Relaxed structures: Cd3HgZn2Se6

One point defect at a time was put into Cd3HgZn2Se6: Zn vacancy (site 1 of 2); Se vacancy (site 3 of 6); Cd vacancy (site 3 of 3). The perfect cell has 36 atoms. Its lattice was held, and the atoms relaxed.

A neutral Zn vacancy (site 1 of 2) in Cd3HgZn2Se6 (P3m1), 36-atom cell, spin-polarized, relaxed in PBE (VASP):
{"group": "P31m", "cell": {"a": 7.4, "c": 21.159}, "sites": [["Cd", "1a", 0, 0, 0.3361], ["Cd", "2b", "1/3", "2/3", 0.3337], ["Cd", "3c", 0, 0.3172, 0.8319], ["Cd", "3c", 0, 0.3336, 0.1597], ["Hg", "3c", 0, 0.3365, 0.5162], ["Se", "1a", 0, 0, 0.1134], ["Se", "1a", 0, 0, 0.4628], ["Se", "1a", 0, 0, 0.7755], ["Se", "2b", "1/3", "2/3", 0.1127], ["Se", "2b", "1/3", "2/3", 0.4602], ["Se", "2b", "1/3", "2/3", 0.7891], ["Se", "3c", 0, 0.3321, 0.2868], ["Se", "3c", 0, 0.3322, 0.9602], ["Se", "3c", 0, 0.3471, 0.639], ["Zn", "1a", 0, 0, 0.9953], ["Zn", "2b", "1/3", "2/3", 0.6701], ["Zn", "2b", "1/3", "2/3", 0.9941]]}

A neutral Se vacancy (site 3 of 6) in Cd3HgZn2Se6 (P3m1), 36-atom cell, relaxed in PBE (VASP):
35
Lattice="0 7.3996 0 -6.4082 -3.6998 0 0 0 21.1587" pbc="T T T"
Se -4.27 -2.447 2.397
Se -2.165 1.253 2.397
Se -0.013 4.925 2.418
Cd -0.013 0.015 3.36
Cd -4.279 0.004 3.464
Cd -2.156 3.704 3.464
Se -0.013 7.347 5.992
Se -4.269 -0.069 6.116
Se -2.166 3.631 6.116
Cd -2.096 1.14 7.146
Cd -4.339 4.84 7.146
Cd -0.013 4.912 7.074
Se -0.013 5.092 9.732
Se -1.857 0.969 9.805
Se -4.578 4.668 9.805
Hg -4.253 -0.112 9.982
Hg -2.182 3.588 9.982
Hg -0.013 6.831 12.369
Se -4.251 0.084 13.266
Se -2.184 3.784 13.266
Zn -0.013 4.623 14.128
Zn -3.648 -2.003 14.353
Zn -2.787 1.697 14.353
Se -0.013 5.008 16.579
Se -4.266 -2.362 16.675
Se -2.169 1.338 16.675
Cd -0.013 0.048 17.632
Cd -4.311 0.106 17.708
Cd -2.124 3.806 17.708
Se -0.013 0.044 20.305
Se -4.292 0.052 20.353
Se -2.143 3.751 20.353
Zn -4.285 -2.421 21.097
Zn -2.15 1.279 21.097
Zn -0.013 4.974 21.12

A neutral Cd vacancy (site 3 of 3) in Cd3HgZn2Se6 (P3m1), 36-atom cell, spin-polarized, relaxed in PBE (VASP):
{"group": "P31m", "cell": {"a": 7.4, "c": 21.159}, "sites": [["Cd", "1a", 0, 0, 0.1585], ["Cd", "2b", "1/3", "2/3", 0.1571], ["Cd", "2b", "1/3", "2/3", 0.8291], ["Cd", "3c", 0, 0.6657, 0.3332], ["Hg", "1a", 0, 0, 0.5121], ["Hg", "2b", "1/3", "2/3", 0.5138], ["Se", "1a", 0, 0, 0.2864], ["Se", "1a", 0, 0, 0.6378], ["Se", "1a", 0, 0, 0.9569], ["Se", "2b", "1/3", "2/3", 0.2853], ["Se", "2b", "1/3", "2/3", 0.6401], ["Se", "2b", "1/3", "2/3", 0.9588], ["Se", "3c", 0, 0.6654, 0.4606], ["Se", "3c", 0, 0.6677, 0.1113], ["Se", "3c", 0, 0.6949, 0.7929], ["Zn", "3c", 0, 0.6682, 0.6778], ["Zn", "3c", 0, 0.6735, 0.9909]]}
